Relaxed structures: Tc

Hydrostatic pressure was applied to Tc. The atoms and the lattice relaxed at each pressure.

Tc (P63/mmc), relaxed in SCAN (VASP):
{"group": "P6_3/mmc", "cell": {"a": 2.727, "c": 4.374}, "sites": [["Tc", "2c", "1/3", "2/3", 0.25]]}

Tc (P63/mmc), at 5 GPa, relaxed in PBEsol (VASP):
{"group": "P6_3/mmc", "cell": {"a": 2.709, "c": 4.33}, "sites": [["Tc", "2c", "1/3", "2/3", 0.25]]}

Tc (P63/mmc), at 5 GPa, relaxed in PBE (Quantum ESPRESSO):
{"group": "P6_3/mmc", "cell": {"a": 2.736, "c": 4.372}, "sites": [["Tc", "2c", "1/3", "2/3", 0.25]]}

Tc (P63/mmc), at 5 GPa, relaxed in SCAN (VASP):
{"group": "P6_3/mmc", "cell": {"a": 2.714, "c": 4.353}, "sites": [["Tc", "2c", "1/3", "2/3", 0.25]]}

Tc (P63/mmc), at 10 GPa, relaxed in PBEsol (VASP):
{"group": "P6_3/mmc", "cell": {"a": 2.697, "c": 4.31}, "sites": [["Tc", "2c", "1/3", "2/3", 0.25]]}

Tc (P63/mmc), at 10 GPa, relaxed in PBE (Quantum ESPRESSO):
{"group": "P6_3/mmc", "cell": {"a": 2.722, "c": 4.351}, "sites": [["Tc", "2c", "1/3", "2/3", 0.25]]}

Tc (P63/mmc), at 10 GPa, relaxed in SCAN (VASP):
{"group": "P6_3/mmc", "cell": {"a": 2.702, "c": 4.334}, "sites": [["Tc", "2c", "1/3", "2/3", 0.25]]}

Tc (P63/mmc), at 20 GPa, relaxed in PBEsol (VASP):
{"group": "P6_3/mmc", "cell": {"a": 2.674, "c": 4.274}, "sites": [["Tc", "2c", "1/3", "2/3", 0.25]]}

Tc (P63/mmc), at 20 GPa, relaxed in PBE (Quantum ESPRESSO):
{"group": "P6_3/mmc", "cell": {"a": 2.697, "c": 4.312}, "sites": [["Tc", "2c", "1/3", "2/3", 0.25]]}

Tc (P63/mmc), at 20 GPa, relaxed in SCAN (VASP):
{"group": "P6_3/mmc", "cell": {"a": 2.679, "c": 4.298}, "sites": [["Tc", "2c", "1/3", "2/3", 0.25]]}
